Relaxed structures: MnFeNi6

In MnFeNi6, a fraction x of the Ni atoms was replaced by Pt. Every composition used one cell of 8 atoms with 6 of these sites, and the atoms and the lattice relaxed.

MnFeNi2Pt4 (I4/mmm), spin-polarized, relaxed in r2SCAN:
{"group": "I4/mmm", "cell": {"a": 5.463, "c": 7.33}, "sites": [["Fe", "2b", 0, 0, 0.5], ["Mn", "2a", 0, 0, 0], ["Ni", "4c", 0, 0.5, 0], ["Pt", "8f", 0.25, 0.25, 0.25]]}
